Relaxed structures: LaRh6Ge4

One point defect at a time was put into LaRh6Ge4: Ge vacancy (9-fold site); N interstitial. The perfect cell has 33 atoms. Its lattice was held, and the atoms relaxed.

A neutral Ge vacancy (9-fold site) in LaRh6Ge4 (P-6m2), 33-atom cell, relaxed in r2SCAN:
{"group": "R32", "cell": {"a": 12.424, "c": 11.658}, "sites": [["Ge", "6c", 0, 0, 0.175], ["Ge", "9d", 0, 0.4672, 0], ["Ge", "18f", 0.0007, 0.4664, 0.3315], ["La", "9e", 0, 0.6622, 0.5], ["Rh", "9d", 0, 0.8688, 0], ["Rh", "9e", 0, 0.2015, 0.5], ["Rh", "18f", 0.0003, 0.8712, 0.348], ["Rh", "18f", 0.001, 0.1987, 0.8328]]}

A neutral Ge vacancy (9-fold site) in LaRh6Ge4 (P-6m2), 33-atom cell, relaxed in PBEsol:
{"group": "R32", "cell": {"a": 12.359, "c": 11.581}, "sites": [["Ge", "6c", 0, 0, 0.1756], ["Ge", "9d", 0, 0.4681, 0], ["Ge", "18f", 0.0007, 0.4671, 0.3317], ["La", "9e", 0, 0.6621, 0.5], ["Rh", "9d", 0, 0.8692, 0], ["Rh", "9e", 0, 0.2013, 0.5], ["Rh", "18f", 0.0002, 0.8717, 0.3495], ["Rh", "18f", 0.0008, 0.1987, 0.8327]]}

A neutral N interstitial in LaRh6Ge4 (P-6m2), 33-atom cell, relaxed in r2SCAN:
34
Lattice="7.1728 0 3.8861 -3.5864 6.2119 3.8861 -3.5864 -6.2119 3.8861" pbc="T T T"
Rh -1.502 -3.333 3.892
Rh 1.372 -3.312 3.881
La -0.015 -0.024 3.893
Rh 3.617 0.395 3.901
Rh -2.154 2.911 3.905
Ge 0.005 4.14 3.901
Ge 1.39 -5.031 5.779
Rh 3.561 -3.763 5.751
Ge -0.01 -2.479 5.829
Rh -5.013 -1.269 5.818
Rh -2.177 -1.255 5.832
Rh 2.158 -1.255 5.826
Rh 4.994 -1.269 5.841
Ge -5.016 1.212 5.794
Ge -2.147 1.239 5.841
Ge 2.128 1.239 5.817
Rh -0.01 2.492 5.829
Ge -3.606 3.718 5.836
Ge 3.587 3.718 5.822
Rh -1.429 4.939 5.841
Rh 1.409 4.939 5.817
Ge -1.409 -5.031 5.879
Rh -3.58 -3.763 5.908
Ge 4.996 1.212 5.865
N 3.576 -3.919 7.772
Rh -1.391 -3.312 7.777
Rh 1.482 -3.333 7.766
Ge 3.577 -1.852 7.772
La -0.004 -0.024 7.765
Rh -3.636 0.395 7.758
Rh 3.577 0.496 7.772
Rh 2.134 2.911 7.753
Ge -0.024 4.14 7.758
La 3.576 6.13 7.772

A neutral N interstitial in LaRh6Ge4 (P-6m2), 33-atom cell, relaxed in PBEsol:
34
Lattice="7.1354 0 3.8605 -3.5677 6.1794 3.8605 -3.5677 -6.1794 3.8605" pbc="T T T"
Ge 3.544 -2.058 3.847
Rh -1.507 -3.319 3.868
Rh 1.366 -3.295 3.859
La -0.016 -0.021 3.867
Rh 3.597 0.397 3.874
Rh -2.143 2.897 3.876
Ge 0.005 4.121 3.874
Ge 1.391 -5.003 5.744
Rh 3.543 -3.735 5.722
Ge -1.41 -5.003 5.837
Ge -0.01 -2.459 5.791
Rh -4.986 -1.258 5.781
Rh 4.967 -1.258 5.8
Rh -2.165 -1.243 5.796
Rh 2.145 -1.243 5.786
Ge -4.998 1.206 5.759
Ge -2.13 1.232 5.804
Ge 2.111 1.232 5.777
Ge 4.979 1.206 5.822
Rh -0.01 2.482 5.791
Ge -3.59 3.7 5.803
Ge 3.571 3.7 5.778
Rh -1.423 4.913 5.803
Rh 1.404 4.913 5.778
Rh -3.562 -3.735 5.86
N 3.558 -3.947 7.721
Rh -1.385 -3.295 7.722
Rh 1.488 -3.319 7.713
Ge 3.558 -1.84 7.721
La -0.004 -0.021 7.714
Rh -3.616 0.397 7.708
Rh 3.558 0.5 7.721
Rh 2.124 2.897 7.705
La 3.558 6.073 7.721
